Crystal record: Pt3Mg3SnSb (Pmm2)

Pt3Mg3SnSb was modelled from Pt3Zn3SnSb (Pmm2; itself made from Ag3Sn by substitution) by replacing Zn by Mg.

Method
PBE: plane-wave DFT (VASP), gave the structure
SevenNet-l3i5: machine-learned potential, relaxed for itself

Computing times, on virtual CPUs of a shared server
Method | k-points | One run
PBE (VASP) | 8×6×8 | 4.6 min on 1 CPU
SevenNet-l3i5 | n/a | under 1 s on 1 CPU
One run is the wall time to compute the 8-atom cell from scratch, at fixed geometry with those k-points, plus any analysis of its bands, orbitals and charges, which differs between methods.

The density of states is a broadened average over interpolated bands, and can be 20% or more from the value at the Fermi level itself.

Structure
The crystal is orthorhombic (Pmm2). Its primitive cell in POSCAR format:
Pt3Mg3SnSb
1.0
0 0 4.7332
-6.5128 0 0
0 -4.8185 0
Mg Sn Sb Pt
3 1 1 3
Direct
0.5 0 0.6781
0 0.2724 0.8577
0 0.7276 0.8577
0 0 0.3341
0.5 0.5 0.6274
0 0.5 0.3476
0.5 0.2269 0.1487
0.5 0.7731 0.1487

Properties
Property | PBE | SevenNet-l3i5
Formation energy (eV/atom) | −0.426 | −0.453
Volume per atom (Å³) | 18.57 | 18.18
Density of states at E_F (states/eV per atom) | 0.34 | n/a

It has no band gap in PBE.

Stability
At 0 K, SevenNet-l3i5 finds it unstable, with imaginary vibration at the zone centre (down to 25i cm⁻¹).